Relaxed structures: KNaSb2O6

One point defect at a time was put into KNaSb2O6: Sb vacancy (site 1 of 2); K interstitial. The perfect cell has 30 atoms. Its lattice was held, and the atoms relaxed.

A neutral Sb vacancy (site 1 of 2) in KNaSb2O6 (R3), 30-atom cell, spin-polarized, relaxed in PBE (VASP):
29
Lattice="2.7196 -1.5701 -5.9523 -5.4391 3.1403 -5.9523 8.1587 4.7104 0" pbc="T T T"
Na 2.596 4.692 -11.039
O 0.98 1.821 -10.013
O -1.718 2.883 -10.002
Sb 5.386 6.2 -8.957
Sb -0.048 3.122 -8.851
O 4.362 1.844 -7.835
O 4.907 4.613 -7.794
O -0.404 4.781 -7.766
O -1.125 1.845 -7.703
O 1.66 2.848 -7.743
O 2.082 0.389 -7.537
O -3.424 2.572 -7.425
K 2.668 4.985 -6.534
K 8.108 4.627 -6.207
Na 2.744 1.508 -5.345
Na -2.713 1.669 -5.245
O 6.186 4.357 -4.505
O 0.675 1.876 -4.364
O 5.969 1.44 -4.202
O 3.649 3.278 -4.159
O 1.042 4.506 -4.158
O 9.199 3.227 -4.097
O 3.394 6.219 -4.129
Sb 5.439 3.116 -3.195
Sb -0.003 3.16 -3.023
Sb 2.766 4.652 -2.965
O 7.267 3.59 -2.476
O 4.466 4.34 -1.911
K 2.755 1.617 -0.493

A neutral K interstitial in KNaSb2O6 (R3), 30-atom cell, relaxed in PBE (VASP):
31
Lattice="2.7196 -1.5701 -5.9523 -5.4391 3.1403 -5.9523 8.1587 4.7104 0" pbc="T T T"
Na 2.73 4.658 -11.276
O -1.655 2.954 -10.211
Sb 5.42 6.287 -9.188
Sb 0.005 3.162 -8.972
O -1.069 1.751 -7.984
O 4.833 4.765 -7.96
O 1.633 2.785 -7.851
O -3.711 2.856 -7.921
O 4.301 1.909 -7.825
O -0.546 4.729 -7.822
K 2.684 4.641 -6.497
K 0.063 -0.011 -6.251
K -2.701 1.564 -5.881
Na 2.722 1.616 -5.284
O 3.389 6.232 -4.25
O 0.665 1.538 -4.164
O 6.114 1.559 -4.196
O -1.702 3.364 -4.206
O 3.736 3.356 -4.173
O 9.121 3.354 -4.226
O 1.06 4.473 -4.237
O 6.486 4.521 -4.147
Sb 5.443 3.121 -3.079
Sb 0.012 3.152 -3.109
Na 5.439 6.277 -3.072
Sb 2.692 4.702 -3.021
Sb 8.175 4.697 -2.958
O -0.625 1.604 -1.918
O 4.401 4.48 -1.929
O 7.044 3.447 -1.848
K 2.706 1.658 -0.522
